Relaxed structures: Co3S4

Biaxial strain was applied to Co3S4 in the (001) plane. Positive strain is tensile. The atoms and the rest of the lattice relaxed, so that the only stress is the imposed one.

Co3S4 (Fd-3m), relaxed in PBE (GPAW):
{"group": "Fd-3m", "origin": 2, "cell": {"a": 9.308}, "sites": [["Co", "8b", 0.125, 0.125, 0.625], ["Co", "16c", 0, 0, 0], ["S", "32e", 0.0073, 0.0073, 0.2427]]}

Co3S4 (Fd-3m), +0.5% biaxial strain in the (001) plane, relaxed in PBE (GPAW):
{"group": "I4_1/amd", "origin": 2, "cell": {"a": 6.615, "c": 9.26}, "sites": [["Co", "4a", 0, 0.25, 0.875], ["Co", "8d", 0, 0, 0.5], ["S", "16h", 0, 0.016, 0.2561]]}

Co3S4 (Fd-3m), +1% biaxial strain in the (001) plane, relaxed in PBE (GPAW):
{"group": "I4_1/amd", "origin": 2, "cell": {"a": 6.647, "c": 9.21}, "sites": [["Co", "4a", 0, 0.25, 0.875], ["Co", "8d", 0, 0, 0.5], ["S", "16h", 0, 0.0173, 0.2549]]}

Co3S4 (Fd-3m), +1.5% biaxial strain in the (001) plane, relaxed in PBE (GPAW):
{"group": "I4_1/amd", "origin": 2, "cell": {"a": 6.68, "c": 9.162}, "sites": [["Co", "4a", 0, 0.25, 0.875], ["Co", "8d", 0, 0, 0.5], ["S", "16h", 0, 0.0188, 0.2537]]}

Co3S4 (Fd-3m), +1.5% biaxial strain in the (001) plane, other dimensions held, relaxed in PBE (GPAW):
{"group": "I4_1/amd", "origin": 2, "cell": {"a": 6.68, "c": 9.308}, "sites": [["Co", "4a", 0, 0.25, 0.875], ["Co", "8d", 0, 0, 0.5], ["S", "16h", 0, 0.0169, 0.2559]]}
